Relaxed structures: YInSe3

One point defect at a time was put into YInSe3: Se vacancy; In vacancy; In interstitial. The perfect cell has 30 atoms. Its lattice was held, and the atoms relaxed.

YInSe3 (R-3), relaxed in r2SCAN:
{"group": "R-3", "cell": {"a": 7.06, "c": 18.962}, "sites": [["In", "6c", 0, 0, 0.3492], ["Se", "18f", 0.0072, 0.6975, 0.2524], ["Y", "6c", 0, 0, 0.1511]]}

YInSe3 (R-3), relaxed in PBEsol:
{"group": "R-3", "cell": {"a": 7.016, "c": 18.75}, "sites": [["In", "6c", 0, 0, 0.3492], ["Se", "18f", 0.0065, 0.6976, 0.2521], ["Y", "6c", 0, 0, 0.1512]]}

YInSe3 (R-3), relaxed in r2SCAN+D3(BJ):
{"group": "R-3", "cell": {"a": 7.027, "c": 18.859}, "sites": [["In", "6c", 0, 0, 0.349], ["Se", "18f", 0.0073, 0.6968, 0.2524], ["Y", "6c", 0, 0, 0.1512]]}

A neutral Se vacancy in YInSe3 (R-3), 30-atom cell, relaxed in r2SCAN:
29
Lattice="-7.0602 0 0 -3.5301 -6.1143 0 0 0 18.9625" pbc="T T T"
In -3.546 -2.014 0.328
Se -8.204 -5.976 1.497
Se -4.926 -4.023 1.534
Se -8.182 -2.178 1.495
Y -3.591 -6.082 3.001
Y -7.133 -4.127 3.429
Se -2.47 -4.191 4.798
Se -6.208 -1.908 4.898
Se -2.234 -0.035 4.864
In -3.751 -2.062 5.652
In -7.412 -0.713 7.414
Se -4.436 -0.223 7.809
Se -4.343 -3.902 7.851
Y -6.83 -4.195 9.129
Y -3.57 -2.017 9.781
Se -5.814 -5.94 11.034
Se -9.071 -4.073 10.992
Se -6.021 -2.124 11.006
In -10.491 -6.017 12.325
In -7.037 -3.986 12.926
Se -8.391 -6.005 14.126
Se -4.602 -4.188 14.091
Se -8.085 -1.808 14.122
Y -3.501 -1.981 15.521
Y -3.525 -6.065 16.095
Se -2.404 -3.843 17.397
Se -5.685 -2.051 17.376
Se -2.483 -0.076 17.397
In -7.066 -4.028 18.688

A neutral Se vacancy in YInSe3 (R-3), 30-atom cell, relaxed in PBEsol:
29
Lattice="-7.0158 0 0 -3.5079 -6.0759 0 0 0 18.75" pbc="T T T"
In -3.52 -2.029 0.321
Se -8.159 -5.965 1.491
Se -4.896 -4.027 1.544
Se -8.126 -2.2 1.503
Y -0.056 -0.006 2.976
Y -7.089 -4.143 3.408
Se -2.464 -4.216 4.756
Se -6.218 -1.927 4.889
Se -2.202 -0.057 4.858
In -3.746 -2.077 5.6
In -7.409 -0.692 7.359
Se -4.447 -0.192 7.715
Se -4.285 -3.864 7.77
Y -6.804 -4.123 8.98
Y -3.541 -1.955 9.659
Se -9.002 -4.005 10.846
Se -5.989 -2.085 10.849
Se -5.776 -5.848 10.876
In -10.412 -5.947 12.163
In -6.98 -3.944 12.761
Se -4.558 -4.151 13.933
Se -1.025 -1.769 13.942
Se -8.328 -5.96 13.967
Y -3.468 -1.96 15.346
Y -3.493 -6.03 15.897
Se -2.384 -3.824 17.195
Se -5.643 -2.044 17.173
Se -2.445 -0.091 17.212
In -7.013 -4.02 18.488

A neutral Se vacancy in YInSe3 (R-3), 30-atom cell, relaxed in r2SCAN+D3(BJ):
29
Lattice="-7.0272 0 0 -3.5136 -6.0857 0 0 0 18.8594" pbc="T T T"
In -3.521 -2.011 0.321
Se -8.163 -5.961 1.497
Se -4.89 -4.009 1.536
Se -8.139 -2.168 1.495
Y -3.567 -6.062 2.998
Y -7.093 -4.116 3.415
Se -2.45 -4.178 4.784
Se -6.194 -1.911 4.904
Se -2.217 -0.037 4.867
In -3.735 -2.06 5.633
In -7.407 -0.728 7.399
Se -4.313 -3.905 7.809
Se -4.46 -0.21 7.761
Y -6.826 -4.138 9.043
Y -3.544 -1.992 9.71
Se -9.034 -4.041 10.927
Se -5.987 -2.104 10.938
Se -5.791 -5.886 10.952
In -10.446 -5.983 12.243
In -6.998 -3.969 12.841
Se -8.344 -5.979 14.041
Se -4.578 -4.164 14.01
Se -8.05 -1.8 14.032
Y -3.48 -1.97 15.432
Y -3.502 -6.039 15.998
Se -2.383 -3.831 17.303
Se -5.658 -2.046 17.282
Se -2.463 -0.075 17.308
In -7.026 -4.012 18.593

A neutral In vacancy in YInSe3 (R-3), 30-atom cell, spin-polarized, relaxed in r2SCAN:
29
Lattice="-7.0602 0 0 -3.5301 -6.1143 0 0 0 18.9625" pbc="T T T"
In -3.53 -2.038 0.291
Se -8.104 -5.972 1.519
Se -4.897 -4.032 1.519
Se -8.18 -2.225 1.519
Y 0 0 2.872
Y -7.06 -4.076 3.441
Se -2.483 -4.217 4.777
Se -5.94 -1.856 4.777
Se -2.167 -0.042 4.777
In -3.53 -2.038 6.04
In 0 0 6.632
Se -4.556 -3.933 7.86
Se -1.376 -1.98 7.86
Se -4.658 -0.202 7.86
Y -7.06 -4.076 9.231
Y -3.53 -2.038 9.83
Se -5.938 -5.908 11.127
Se -9.208 -4.132 11.127
Se -6.035 -2.188 11.127
In -7.06 -4.076 12.907
Se -8.348 -6.073 14.202
Se -4.687 -4.193 14.202
Se -8.145 -1.963 14.202
Y -3.53 -2.038 15.556
Y 0 0 15.926
Se -2.419 -3.936 17.43
Se -5.729 -2.051 17.43
Se -2.442 -0.127 17.43
In -7.06 -4.076 18.629

A neutral In vacancy in YInSe3 (R-3), 30-atom cell, spin-polarized, relaxed in PBEsol (doubtful):
29
Lattice="-7.0158 0 0 -3.5079 -6.0759 0 0 0 18.75" pbc="T T T"
In -3.508 -2.025 0.261
Se -8.064 -5.934 1.504
Se -4.861 -4.016 1.504
Se -8.123 -2.202 1.504
Y 0 0 2.873
Y -7.016 -4.051 3.388
Se -2.452 -4.199 4.747
Se -5.919 -1.853 4.747
Se -2.153 -0.024 4.747
In -3.508 -2.025 6
In 0 0 6.616
Se -4.514 -3.886 7.831
Se -1.393 -1.966 7.831
Se -4.616 -0.223 7.831
Y -7.016 -4.051 9.185
Y -3.508 -2.025 9.843
Se -5.764 -5.852 10.967
Se -9.201 -4.234 10.967
Se -6.082 -2.066 10.967
In -7.016 -4.051 12.696
Se -8.315 -6.053 13.987
Se -4.632 -4.174 13.987
Se -8.101 -1.924 13.987
Y -3.508 -2.025 15.344
Y 0 0 15.703
Se -2.411 -3.913 17.208
Se -5.691 -2.032 17.208
Se -2.422 -0.131 17.208
In -7.016 -4.051 18.405

A neutral In vacancy in YInSe3 (R-3), 30-atom cell, spin-polarized, relaxed in r2SCAN+D3(BJ):
29
Lattice="-7.0272 0 0 -3.5136 -6.0857 0 0 0 18.8594" pbc="T T T"
In -3.514 -2.029 0.281
Se -8.068 -5.948 1.509
Se -4.869 -4.013 1.509
Se -8.144 -2.21 1.509
Y 0 0 2.864
Y -7.027 -4.057 3.425
Se -2.469 -4.194 4.76
Se -5.912 -1.851 4.76
Se -2.161 -0.041 4.76
In -3.514 -2.029 6.021
In 0 0 6.613
Se -4.539 -3.913 7.831
Se -1.368 -1.974 7.831
Se -4.633 -0.198 7.831
Y -7.027 -4.057 9.206
Y -3.514 -2.029 9.806
Se -5.854 -5.884 11.067
Se -9.196 -4.159 11.067
Se -6.031 -2.128 11.067
In -7.027 -4.057 12.808
Se -8.314 -6.049 14.097
Se -4.659 -4.175 14.097
Se -8.109 -1.947 14.097
Y -3.514 -2.029 15.46
Y 0 0 15.831
Se -2.405 -3.921 17.326
Se -5.706 -2.042 17.326
Se -2.429 -0.123 17.326
In -7.027 -4.057 18.531

A neutral In interstitial in YInSe3 (R-3), 30-atom cell, relaxed in r2SCAN:
{"group": "P-3", "cell": {"a": 7.06, "c": 18.962}, "sites": [["In", "1b", 0, 0, 0.5], ["In", "2c", 0, 0, 0.1457], ["In", "2d", "1/3", "2/3", 0.5119], ["In", "2d", "1/3", "2/3", 0.8209], ["Se", "6g", 0.0034, 0.3114, 0.7576], ["Se", "6g", 0.0171, 0.3659, 0.4129], ["Se", "6g", 0.0313, 0.6749, 0.9165], ["Y", "2c", 0, 0, 0.3368], ["Y", "2d", "1/3", "2/3", 0.0163], ["Y", "2d", "1/3", "2/3", 0.3133]]}

A neutral In interstitial in YInSe3 (R-3), 30-atom cell, relaxed in PBEsol:
{"group": "P-3", "cell": {"a": 7.016, "c": 18.75}, "sites": [["In", "1a", 0, 0, 0], ["In", "2c", 0, 0, 0.3542], ["In", "2d", "1/3", "2/3", 0.6788], ["In", "2d", "1/3", "2/3", 0.9889], ["Se", "6g", 0.0021, 0.6907, 0.7426], ["Se", "6g", 0.0163, 0.6519, 0.0873], ["Se", "6g", 0.0313, 0.3569, 0.5832], ["Y", "2c", 0, 0, 0.1638], ["Y", "2d", "1/3", "2/3", 0.1862], ["Y", "2d", "1/3", "2/3", 0.4838]]}

A neutral In interstitial in YInSe3 (R-3), 30-atom cell, relaxed in r2SCAN+D3(BJ):
{"group": "P-3", "cell": {"a": 7.027, "c": 18.859}, "sites": [["In", "1b", 0, 0, 0.5], ["In", "2c", 0, 0, 0.1459], ["In", "2d", "1/3", "2/3", 0.5111], ["In", "2d", "1/3", "2/3", 0.821], ["Se", "6g", 0.0034, 0.312, 0.7575], ["Se", "6g", 0.0153, 0.3656, 0.4128], ["Se", "6g", 0.0306, 0.6747, 0.9164], ["Y", "2c", 0, 0, 0.3369], ["Y", "2d", "1/3", "2/3", 0.0162], ["Y", "2d", "1/3", "2/3", 0.3134]]}
